Relaxed structures: KSrCO3F

In KSrCO3F, every K atom was replaced by Rb or Ag. Each began in the structure of KSrCO3F, and the atoms and the lattice relaxed within its symmetry.

KSrCO3F (P-6m2), relaxed in PBEsol (Quantum ESPRESSO):
{"group": "P-6m2", "cell": {"a": 5.228, "c": 4.681}, "sites": [["C", "1b", 0, 0, 0.5], ["F", "1c", "1/3", "2/3", 0], ["K", "1e", "2/3", "1/3", 0], ["O", "3k", 0.286, 0.143, 0.5], ["Sr", "1d", "1/3", "2/3", 0.5]]}

KSrCO3F (P-6m2), relaxed in LDA (GPAW):
{"group": "P-6m2", "cell": {"a": 5.13, "c": 4.597}, "sites": [["C", "1b", 0, 0, 0.5], ["F", "1c", "1/3", "2/3", 0], ["K", "1e", "2/3", "1/3", 0], ["O", "3k", 0.2897, 0.1448, 0.5], ["Sr", "1d", "1/3", "2/3", 0.5]]}

RbSrCO3F (P-6m2), relaxed in r2SCAN (VASP):
{"group": "P-6m2", "cell": {"a": 5.297, "c": 4.799}, "sites": [["C", "1b", 0, 0, 0.5], ["F", "1c", "1/3", "2/3", 0], ["O", "3k", 0.2821, 0.1411, 0.5], ["Rb", "1e", "2/3", "1/3", 0], ["Sr", "1d", "1/3", "2/3", 0.5]]}

RbSrCO3F (P-6m2), relaxed in PBEsol (Quantum ESPRESSO):
{"group": "P-6m2", "cell": {"a": 5.269, "c": 4.758}, "sites": [["C", "1b", 0, 0, 0.5], ["F", "1c", "1/3", "2/3", 0], ["O", "3k", 0.2836, 0.1418, 0.5], ["Rb", "1e", "2/3", "1/3", 0], ["Sr", "1d", "1/3", "2/3", 0.5]]}

RbSrCO3F (P-6m2), relaxed in LDA (GPAW):
{"group": "P-6m2", "cell": {"a": 5.172, "c": 4.675}, "sites": [["C", "1b", 0, 0, 0.5], ["F", "1c", "1/3", "2/3", 0], ["O", "3k", 0.2871, 0.1436, 0.5], ["Rb", "1e", "2/3", "1/3", 0], ["Sr", "1d", "1/3", "2/3", 0.5]]}

AgSrCO3F (P-6m2), unstable to distortion according to a learned potential, relaxed in PBEsol (Quantum ESPRESSO):
{"group": "P-6m2", "cell": {"a": 5.14, "c": 4.527}, "sites": [["Ag", "1e", "2/3", "1/3", 0], ["C", "1b", 0, 0, 0.5], ["F", "1c", "1/3", "2/3", 0], ["O", "3k", 0.2915, 0.1458, 0.5], ["Sr", "1d", "1/3", "2/3", 0.5]]}

AgSrCO3F (P-6m2), unstable to distortion according to a learned potential, relaxed in LDA (GPAW):
{"group": "P-6m2", "cell": {"a": 5.046, "c": 4.445}, "sites": [["Ag", "1e", "2/3", "1/3", 0], ["C", "1b", 0, 0, 0.5], ["F", "1c", "1/3", "2/3", 0], ["O", "3k", 0.2952, 0.1476, 0.5], ["Sr", "1d", "1/3", "2/3", 0.5]]}

AgSrCO3F (P-6m2), held on the lattice of KSrCO3F, relaxed in r2SCAN (VASP):
{"group": "P-6m2", "cell": {"a": 5.252, "c": 4.716}, "sites": [["Ag", "1e", "2/3", "1/3", 0], ["C", "1b", 0, 0, 0.5], ["F", "1c", "1/3", "2/3", 0], ["O", "3k", 0.2857, 0.1429, 0.5], ["Sr", "1d", "1/3", "2/3", 0.5]]}

AgSrCO3F (P-6m2), held on the lattice of KSrCO3F, relaxed in PBEsol (Quantum ESPRESSO):
{"group": "P-6m2", "cell": {"a": 5.228, "c": 4.682}, "sites": [["Ag", "1e", "2/3", "1/3", 0], ["C", "1b", 0, 0, 0.5], ["F", "1c", "1/3", "2/3", 0], ["O", "3k", 0.287, 0.1435, 0.5], ["Sr", "1d", "1/3", "2/3", 0.5]]}

AgSrCO3F (P-6m2), held on the lattice of KSrCO3F, relaxed in LDA (GPAW):
{"group": "P-6m2", "cell": {"a": 5.13, "c": 4.597}, "sites": [["Ag", "1e", "2/3", "1/3", 0], ["C", "1b", 0, 0, 0.5], ["F", "1c", "1/3", "2/3", 0], ["O", "3k", 0.2908, 0.1454, 0.5], ["Sr", "1d", "1/3", "2/3", 0.5]]}
